Relaxed structures: CoSi2

In strained CoSi2, one Si atom in 16 was replaced by Zn, Ga or Ge. All runs used one cell of 24 atoms, in which the atoms and the lattice normal to the strained plane relaxed.

CoSi2 (I4/mmm), under +1% of biaxial strain in the (001) plane, relaxed in PBEsol (VASP):
{"group": "I4/mmm", "cell": {"a": 3.804, "c": 5.238}, "sites": [["Co", "2a", 0, 0, 0], ["Si", "4d", 0, 0.5, 0.25]]}

Zn substituting for Si in CoSi2 (I4/mmm), under +1% of biaxial strain in the (001) plane, 1 in 16, relaxed in PBEsol (VASP):
{"group": "I-4m2", "cell": {"a": 7.608, "c": 10.545}, "sites": [["Co", "8i", 0, 0.2428, 0.8786], ["Co", "8i", 0, 0.2495, 0.3751], ["Si", "2a", 0, 0, 0], ["Si", "2b", 0, 0, 0.5], ["Si", "2c", 0, 0.5, 0.25], ["Si", "4e", 0, 0, 0.2507], ["Si", "4f", 0, 0.5, 0], ["Si", "8g", 0.2492, 0.2492, 0.5], ["Si", "8h", 0.2498, 0.2502, 0.75], ["Zn", "2d", 0, 0.5, 0.75]]}

Ga substituting for Si in CoSi2 (I4/mmm), under +1% of biaxial strain in the (001) plane, 1 in 16, relaxed in PBEsol (VASP):
{"group": "I-4m2", "cell": {"a": 7.608, "c": 10.548}, "sites": [["Co", "8i", 0, 0.2444, 0.8779], ["Co", "8i", 0, 0.2496, 0.3751], ["Ga", "2d", 0, 0.5, 0.75], ["Si", "2a", 0, 0, 0], ["Si", "2b", 0, 0, 0.5], ["Si", "2c", 0, 0.5, 0.25], ["Si", "4e", 0, 0, 0.2503], ["Si", "4f", 0, 0.5, 0.001], ["Si", "8g", 0.2496, 0.2496, 0.5], ["Si", "8h", 0.2494, 0.2506, 0.25]]}

Ge substituting for Si in CoSi2 (I4/mmm), under +1% of biaxial strain in the (001) plane, 1 in 16, relaxed in PBEsol (VASP):
{"group": "I-4m2", "cell": {"a": 7.608, "c": 10.541}, "sites": [["Co", "8i", 0, 0.2469, 0.8764], ["Co", "8i", 0, 0.2497, 0.3752], ["Ge", "2d", 0, 0.5, 0.75], ["Si", "2a", 0, 0, 0], ["Si", "2b", 0, 0, 0.5], ["Si", "2c", 0, 0.5, 0.25], ["Si", "4e", 0, 0, 0.2502], ["Si", "4f", 0, 0.5, 0.0022], ["Si", "8g", 0.2499, 0.2499, 0.5], ["Si", "8h", 0.2478, 0.2522, 0.25]]}
